Ti2TaNbCo4Al4 (Cm)

This crystal was built from TiTaCo2Al2 (Amm2; itself made from TiAl2 by substitution) by replacing 50% of the Ta by Nb in an ordered pattern.

Method
We optimised the atoms and lattice with plane-wave r2SCAN in VASP, keeping the symmetry. For comparison we relaxed it with PBEsol (VASP) and the machine-learned potential PET-OMat-S.

Computing times, on virtual CPUs of a shared Intel Xeon server
Method | k-points | One run
r2SCAN (VASP) | 7×7×5 | not given
r2SCAN (GPAW) | 7×7×5 | 5.9 min on 8 CPUs
PBEsol (VASP) | 7×7×5 | not given
MS0 (VASP) | 7×7×5 | not given
PET-OMat-S | n/a | under 1 s on 1 CPU
One run is the wall time to compute the 12-atom cell from scratch, at fixed geometry with those k-points, plus any analysis of its bands, orbitals and charges, which differs between methods.

The properties listed below are for a state with no moment on Co. The density of states is a broadened average over interpolated bands, and can be 20% or more from the value at the Fermi level itself. The k-mesh alone can make changes of about 3% in the density of states, so its trend here is hardly resolved.

Structure
data_Ti2TaNbCo4Al4
_symmetry_space_group_name_H-M 'Cm'
_symmetry_Int_Tables_number 8
_cell_length_a 5.858
_cell_length_b 8.508
_cell_length_c 6.793
_cell_angle_alpha 90
_cell_angle_beta 102.44
_cell_angle_gamma 90
loop_
_atom_site_label
_atom_site_fract_x
_atom_site_fract_y
_atom_site_fract_z
Al1 0.4979 0.2493 0.9921
Al2 0.348 0.25 0.392
Ti1 0.9181 0 0.6704
Ti2 0.4173 0 0.6706
Co1 0.7423 0 0.9642
Co2 0.2396 0 0.9644
Co3 0.1712 0.2496 0.6848
Nb1 0.5748 0 0.2991
Ta1 0.0736 0 0.2937

Properties
Property | Method and value
Formation energy (eV/atom) | r2SCAN gives −0.284, PBEsol gives −0.340, PET-OMat-S gives −0.336
Volume per atom (Å³) | r2SCAN gives 13.77, PBEsol gives 13.61, PET-OMat-S gives 14.11
Bulk modulus (GPa) | PET-OMat-S gives 152
Density of states within 0.4 eV of E_F (states/eV per atom) | r2SCAN gives 0.62, PBEsol gives 0.69

It has no band gap in r2SCAN.

Stability
At 0 K, PET-OMat-S finds no imaginary vibration in a supercell of 48 atoms.